Hexagonal CuGaSSe from first principles

This crystal was modelled from InGaSSe (P-6m2; itself made from InSe by substitution) by replacing In by Cu.

How was it computed?
Structure relaxed by PBE+D3(BJ) in the program VASP.

Computing times, on virtual CPUs of a shared server
Method | k-points | One run
PBE+D3(BJ) (VASP) | 12×12×3 | 4.5 min on 1 CPU
One run is the wall time to compute the 8-atom cell from scratch, at fixed geometry with those k-points, plus any analysis of its bands, orbitals and charges, which differs between methods.

An atom moved by 1.0 Å as the cell relaxed, so its bonds may not be those that it was built with. The cell's proportions changed by 26% as it relaxed. The density of states is a broadened average over interpolated bands, and can be 20% or more from the value at the Fermi level itself. The formation energy's elemental references include the S8 molecule.

Where are the atoms?
The crystal is hexagonal (P-6m2). Its primitive cell in POSCAR format:
CuGaSSe
1.0
3.8256 0 0
-1.9128 3.313 0
0 0 12.7396
S Ga Se Cu
2 2 2 2
Direct
0.3333 0.6667 0.5861
0.3333 0.6667 0.4139
0.3333 0.6667 0.9035
0.3333 0.6667 0.0965
0.6667 0.3333 0.8113
0.6667 0.3333 0.1887
0 0 0.6091
0 0 0.3909

What does the calculation predict?
Method | Formation energy (eV/atom) | Volume per atom (Å³) | Density of states at E_F (states/eV per atom)
PBE+D3(BJ) | −0.289 | 20.18 | 0.17

It has no band gap in PBE+D3(BJ).